Relaxed structures: Lu2S3

Films of Lu2S3 with (0001) faces were cut to different thicknesses. Each has the bulk's composition, and bare surfaces. The in-plane lattice was held at the bulk's, and all atoms relaxed.

Lu2S3 (R-3c), relaxed in r2SCAN (VASP):
{"group": "R-3c", "cell": {"a": 6.726, "c": 18.213}, "sites": [["Lu", "12c", 0, 0, 0.1511], ["S", "18e", 0, 0.3042, 0.75]]}

The (0001) surface of Lu2S3 (R-3c), 6.0 Å film, relaxed in r2SCAN (VASP):
10
Lattice="6.7256 0 0 -3.3628 5.8245 0 0 0 18.4425" pbc="T T F"
Lu 3.363 1.942 7.197
S 0.933 1.942 7.64
S -2.148 4.046 7.64
S 1.215 5.661 7.64
Lu 0 0 9.221
Lu 0 3.883 9.221
S -0.933 1.942 10.803
S 2.148 4.046 10.803
S -1.215 5.661 10.803
Lu 3.363 1.942 11.245

The (0001) surface of Lu2S3 (R-3c), 9.0 Å film, relaxed in r2SCAN (VASP):
15
Lattice="6.7256 0 0 -3.3628 5.8245 0 0 0 21.4435" pbc="T T F"
S 4.484 0 7.674
S 1.121 1.942 7.674
S -2.242 3.883 7.674
Lu 0 0 8.904
Lu 3.363 1.942 8.904
Lu 0 3.883 8.904
S 2.242 0 10.722
S -1.121 1.942 10.722
S 2.242 3.883 10.722
Lu 0 0 12.539
Lu 3.363 1.942 12.539
Lu 0 3.883 12.539
S 4.484 0 13.77
S 1.121 1.942 13.77
S -2.242 3.883 13.77

The (0001) surface of Lu2S3 (R-3c), 12.0 Å film, relaxed in r2SCAN (VASP):
20
Lattice="6.7256 0 0 -3.3628 5.8245 0 0 0 24.4444" pbc="T T F"
S 4.592 0 7.593
S 1.067 1.848 7.593
S -2.296 3.977 7.593
Lu 3.363 1.942 8.702
Lu 0 3.883 8.702
Lu 0 0 9.046
S 2.406 0 10.604
S -1.203 2.084 10.604
S 2.16 3.741 10.604
Lu 3.363 1.942 12.222
Lu 0 3.883 12.222
S 4.319 0 13.841
S 1.203 2.084 13.841
S -2.16 3.741 13.841
Lu 0 0 15.399
Lu 3.363 1.942 15.742
Lu 0 3.883 15.742
S 2.134 0 16.851
S -1.067 1.848 16.851
S 2.296 3.977 16.851
